Crystal record: HfTa4W2C7 (R3m)

The starting structure is that of TaC (Fm-3m), with 2/7 of the Ta replaced by W and 1/7 of the Ta replaced by Hf in one ordered arrangement.

Method
We optimised the atoms and lattice with plane-wave r2SCAN in VASP, keeping the symmetry. For comparison we relaxed it with the machine-learned potential PET-OMat-S.

Computing times, on virtual CPUs of a shared Intel Xeon server
Method | k-points | One run
r2SCAN (VASP) | 11×11×11 | 4.3 min on 16 CPUs
PET-OMat-S | n/a | under 1 s on 1 CPU
One run is the wall time to compute the 14-atom cell from scratch, at fixed geometry with those k-points, plus any analysis of its bands, orbitals and charges, which differs between methods.

The formation energy's elemental references include diamond-cubic C. The density of states is a broadened average over interpolated bands, and can be 20% or more from the value at the Fermi level itself.

Structure
The crystal is trigonal (R3m). Its primitive cell in POSCAR format:
HfTa4W2C7
1.0
-1.5767 2.7309 0
-1.5767 -2.7309 0
1.5767 0.9103 18.0067
C Hf Ta W
7 1 4 2
Direct
0.3576 0.7152 0.0728
0.0719 0.1438 0.2158
0.7846 0.5692 0.3538
0.4987 0.9974 0.4962
0.2133 0.4266 0.6399
0.9307 0.8615 0.7922
0.6432 0.2864 0.9296
0.572 0.144 0.716
0.0002 0.0003 0.0005
0.7148 0.4296 0.1445
0.1418 0.2837 0.4255
0.8561 0.7122 0.5684
0.4283 0.8566 0.2849
0.2867 0.5733 0.86

Properties
Property | r2SCAN | PET-OMat-S
Formation energy (eV/atom) | −0.529 | −0.456
Volume per atom (Å³) | 11.08 | 11.17
Bulk modulus (GPa) | n/a | 311
Density of states within 0.4 eV of E_F (states/eV per atom) | 0.32 | n/a

It has no band gap in r2SCAN, and the states at the Fermi level are mainly Ta d and W d.

Stability
At 0 K, PET-OMat-S finds it unstable, with imaginary vibration in a supercell of 56 atoms (down to 101i cm⁻¹).